Relaxed structures: Pd14InSb

One point defect at a time was put into Pd14InSb: In-on-Pd antisite (site 2 of 5); Sb-on-Pd antisite (site 2 of 5); In-on-Pd antisite (site 4 of 5). The perfect cell has 32 atoms. Its lattice was held, and the atoms relaxed.

A neutral In-on-Pd antisite (site 2 of 5) in Pd14InSb (P4/mmm), 32-atom cell, relaxed in r2SCAN:
{"group": "I4/mmm", "cell": {"a": 8.005, "c": 15.445}, "sites": [["In", "2a", 0, 0, 0], ["In", "4d", 0, 0.5, 0.25], ["Pd", "2b", 0, 0, 0.5], ["Pd", "4c", 0, 0.5, 0], ["Pd", "8f", 0.25, 0.25, 0.25], ["Pd", "8h", 0.2495, 0.2495, 0.5], ["Pd", "16n", 0, 0.2491, 0.3757], ["Pd", "16n", 0, 0.2501, 0.1248], ["Sb", "4e", 0, 0, 0.2522]]}

A neutral In-on-Pd antisite (site 2 of 5) in Pd14InSb (P4/mmm), 32-atom cell, relaxed in PBEsol:
{"group": "I4/mmm", "cell": {"a": 7.914, "c": 15.434}, "sites": [["In", "2a", 0, 0, 0], ["In", "4d", 0, 0.5, 0.25], ["Pd", "2b", 0, 0, 0.5], ["Pd", "4c", 0, 0.5, 0], ["Pd", "8f", 0.25, 0.25, 0.25], ["Pd", "8h", 0.2491, 0.2491, 0.5], ["Pd", "16n", 0, 0.2489, 0.3762], ["Pd", "16n", 0, 0.2508, 0.1245], ["Sb", "4e", 0, 0, 0.2516]]}

A neutral Sb-on-Pd antisite (site 2 of 5) in Pd14InSb (P4/mmm), 32-atom cell, relaxed in r2SCAN:
{"group": "I4/mmm", "cell": {"a": 8.005, "c": 15.445}, "sites": [["In", "4d", 0, 0.5, 0.25], ["Pd", "2b", 0, 0, 0.5], ["Pd", "4c", 0, 0.5, 0], ["Pd", "8f", 0.25, 0.25, 0.25], ["Pd", "8h", 0.2495, 0.2495, 0], ["Pd", "16n", 0, 0.2492, 0.1249], ["Pd", "16n", 0, 0.2496, 0.376], ["Sb", "2a", 0, 0, 0], ["Sb", "4e", 0, 0, 0.2551]]}

A neutral Sb-on-Pd antisite (site 2 of 5) in Pd14InSb (P4/mmm), 32-atom cell, relaxed in PBEsol:
{"group": "I4/mmm", "cell": {"a": 7.914, "c": 15.434}, "sites": [["In", "4d", 0, 0.5, 0.25], ["Pd", "2b", 0, 0, 0.5], ["Pd", "4c", 0, 0.5, 0], ["Pd", "8f", 0.25, 0.25, 0.25], ["Pd", "8h", 0.2499, 0.2499, 0], ["Pd", "16n", 0, 0.2493, 0.3764], ["Pd", "16n", 0, 0.25, 0.1246], ["Sb", "2a", 0, 0, 0], ["Sb", "4e", 0, 0, 0.2539]]}

A neutral In-on-Pd antisite (site 4 of 5) in Pd14InSb (P4/mmm), 32-atom cell, relaxed in r2SCAN:
{"group": "Fmmm", "cell": {"a": 11.321, "b": 11.321, "c": 15.445}, "sites": [["In", "4a", 0, 0, 0], ["In", "8d", 0.25, 0, 0.25], ["Pd", "4b", 0, 0, 0.5], ["Pd", "8e", 0.25, 0.25, 0], ["Pd", "8f", 0.25, 0.25, 0.25], ["Pd", "8g", 0.2489, 0, 0.5], ["Pd", "8h", 0, 0.2489, 0.5], ["Pd", "8i", 0, 0, 0.2496], ["Pd", "32p", 0.1242, 0.1251, 0.3755], ["Pd", "32p", 0.1257, 0.1265, 0.1248], ["Sb", "8c", 0, 0.25, 0.25]]}

A neutral In-on-Pd antisite (site 4 of 5) in Pd14InSb (P4/mmm), 32-atom cell, relaxed in PBEsol:
{"group": "Fmmm", "cell": {"a": 11.192, "b": 11.192, "c": 15.434}, "sites": [["In", "4a", 0, 0, 0], ["In", "8d", 0.25, 0, 0.25], ["Pd", "4b", 0, 0, 0.5], ["Pd", "8e", 0.25, 0.25, 0], ["Pd", "8f", 0.25, 0.25, 0.25], ["Pd", "8g", 0.2486, 0, 0.5], ["Pd", "8h", 0, 0.2485, 0.5], ["Pd", "8i", 0, 0, 0.2496], ["Pd", "32p", 0.1242, 0.125, 0.3761], ["Pd", "32p", 0.1259, 0.1267, 0.1245], ["Sb", "8c", 0, 0.25, 0.25]]}
